Relaxed structures: W2Mo2STe7

In W2Mo2STe7, one Te atom in 14 (site 6 of 7) was replaced by Se, Sb or Bi. All runs used one cell of 24 atoms, in which the atoms and the lattice relaxed.

Se substituting for Te (site 6 of 7) in W2Mo2STe7 (P1), 1 in 14, relaxed in r2SCAN+rVV10:
24
Lattice="1.2492 -3.4732 -5.8769 -1.2477 -3.4731 5.8772 -13.1935 1.7398 -5.8314" pbc="T T T"
S -10.361 -1.741 -9.352
Mo -9.37 -1.703 -7.129
Te -11.349 -3.471 -6.486
Te -11.404 0.002 -6.49
Te -4.19 -1.733 -5.989
Te -7.851 -3.47 -5.733
W -2.615 -3.471 -4.634
W -10.025 -3.471 -4.093
W -10.012 0.002 -4.128
S -11.61 -1.728 -3.475
Te -4.803 -3.473 -3.044
Te -4.807 0 -3.049
Te -8.372 -5.208 -2.787
Te -8.373 -1.733 -2.787
Te -1.249 -3.473 -2.297
Mo -3.234 -5.211 -1.688
Mo -3.233 -1.734 -1.688
Mo -10.619 -1.766 -1.252
Te -5.437 -1.74 -0.112
Se -9.309 -3.47 0.11
Te -1.861 -5.21 0.652
Te -1.865 -1.734 0.653
W -3.859 -3.473 1.246
Te -2.494 -3.471 3.582

Se substituting for Te (site 6 of 7) in W2Mo2STe7 (P1), 1 in 14, relaxed in rVV10 (doubtful: it relaxed to a cell whose proportions differ from the given one's by over 8%):
24
Lattice="1.2639 -3.5292 -5.9708 -1.2636 -3.5292 5.9709 -13.2138 1.7653 -5.8944" pbc="T T T"
S -10.389 -1.771 -9.477
Mo -9.381 -1.731 -7.223
Te -11.392 -3.529 -6.567
Te -11.446 0 -6.57
Te -4.217 -1.76 -6.078
Te -7.839 -3.529 -5.801
W -2.611 -3.528 -4.705
W -10.035 0 -4.168
W -10.051 -3.529 -4.132
S -11.653 -1.757 -3.506
Te -4.832 -3.529 -3.085
Te -4.837 0 -3.09
Te -8.362 -5.294 -2.81
Te -8.362 -1.763 -2.81
Te -1.221 -3.53 -2.33
Mo -3.237 -5.296 -1.706
Mo -3.236 -1.762 -1.707
Mo -10.645 -1.797 -1.252
Te -5.48 -1.769 -0.107
Se -9.312 -3.529 0.135
Te -1.835 -5.295 0.671
Te -1.838 -1.763 0.671
W -3.869 -3.53 1.27
Te -2.481 -3.528 3.643

Sb substituting for Te (site 6 of 7) in W2Mo2STe7 (P1), 1 in 14, spin-polarized, relaxed in r2SCAN+rVV10:
24
Lattice="1.259 -3.4913 -5.9237 -1.2579 -3.4911 5.9238 -13.0873 1.7474 -5.831" pbc="T T T"
S -10.308 -1.741 -9.415
Mo -9.345 -1.727 -7.205
Te -11.293 -3.49 -6.487
Te -11.31 0.001 -6.497
Te -4.129 -1.747 -6.017
Te -7.85 -3.49 -5.761
W -2.559 -3.49 -4.649
W -9.998 -3.49 -4.065
W -9.999 0.002 -4.107
S -11.566 -1.748 -3.491
Te -4.748 -3.491 -3.046
Te -4.751 0 -3.046
Te -8.334 -5.241 -2.782
Te -8.335 -1.738 -2.783
Te -1.204 -3.491 -2.302
Mo -3.181 -5.237 -1.681
Mo -3.18 -1.745 -1.682
Mo -10.604 -1.762 -1.281
Te -5.386 -1.744 -0.093
Sb -9.012 -3.49 0.18
Te -1.827 -5.235 0.673
Te -1.829 -1.746 0.673
W -3.822 -3.491 1.274
Te -2.463 -3.489 3.62

Sb substituting for Te (site 6 of 7) in W2Mo2STe7 (P1), 1 in 14, spin-polarized, relaxed in rVV10 (doubtful: it relaxed to a cell whose proportions differ from the given one's by over 8%):
24
Lattice="1.2787 -3.5476 -6.0153 -1.2799 -3.5453 6.0137 -13.1341 1.7694 -5.8838" pbc="T T T"
S -10.351 -1.775 -9.531
Mo -9.37 -1.755 -7.289
Te -11.35 -3.55 -6.563
Te -11.368 -0.004 -6.569
Te -4.162 -1.775 -6.104
Te -7.855 -3.551 -5.821
W -2.563 -3.546 -4.717
W -10.04 -3.551 -4.095
W -10.037 -0.003 -4.139
S -11.629 -1.78 -3.516
Te -4.788 -3.546 -3.087
Te -4.79 0 -3.086
Te -8.344 -5.329 -2.797
Te -8.344 -1.772 -2.796
Te -1.185 -3.548 -2.331
Mo -3.195 -5.32 -1.698
Mo -3.193 -1.773 -1.699
Mo -10.65 -1.798 -1.274
Te -5.44 -1.772 -0.089
Sb -9.03 -3.55 0.213
Te -1.814 -5.318 0.692
Te -1.815 -1.774 0.693
W -3.846 -3.547 1.298
Te -2.464 -3.545 3.682

Bi substituting for Te (site 6 of 7) in W2Mo2STe7 (P1), 1 in 14, spin-polarized, relaxed in r2SCAN+rVV10:
24
Lattice="1.2566 -3.4942 -5.9345 -1.2612 -3.494 5.9333 -13.1262 1.7374 -5.8471" pbc="T T T"
S -10.364 -1.756 -9.441
Mo -9.396 -1.73 -7.236
Te -11.338 -3.501 -6.507
Te -11.35 -0.007 -6.51
Te -4.125 -1.751 -6.028
Te -7.92 -3.503 -5.778
W -2.563 -3.495 -4.655
W -10.059 -3.502 -4.065
W -10.047 -0.008 -4.115
S -11.622 -1.752 -3.506
Te -4.754 -3.495 -3.053
Te -4.748 -0.001 -3.048
Te -8.387 -5.254 -2.797
Te -8.385 -1.752 -2.796
Te -1.207 -3.498 -2.309
Mo -3.185 -5.241 -1.687
Mo -3.182 -1.751 -1.688
Mo -10.655 -1.779 -1.302
Te -5.383 -1.745 -0.094
Bi -8.936 -3.503 0.196
Te -1.835 -5.243 0.671
Te -1.833 -1.751 0.671
W -3.826 -3.496 1.275
Te -2.469 -3.496 3.623

Bi substituting for Te (site 6 of 7) in W2Mo2STe7 (P1), 1 in 14, spin-polarized, relaxed in rVV10 (doubtful: it relaxed to a cell whose proportions differ from the given one's by over 8%):
24
Lattice="1.2833 -3.5504 -6.0283 -1.2852 -3.5497 6.0274 -13.17 1.7706 -5.893" pbc="T T T"
S -10.399 -1.781 -9.552
Mo -9.418 -1.752 -7.316
Te -11.389 -3.554 -6.575
Te -11.405 -0.004 -6.577
Te -4.151 -1.779 -6.117
Te -7.92 -3.555 -5.83
W -2.559 -3.55 -4.721
W -10.098 -3.555 -4.087
W -10.089 -0.004 -4.139
S -11.683 -1.778 -3.524
Te -4.788 -3.55 -3.094
Te -4.781 0.001 -3.089
Te -8.391 -5.334 -2.801
Te -8.39 -1.776 -2.801
Te -1.18 -3.551 -2.336
Mo -3.192 -5.322 -1.703
Mo -3.191 -1.778 -1.705
Mo -10.702 -1.806 -1.288
Te -5.434 -1.771 -0.089
Bi -8.951 -3.554 0.241
Te -1.817 -5.325 0.693
Te -1.818 -1.776 0.693
W -3.847 -3.551 1.302
Te -2.469 -3.55 3.689
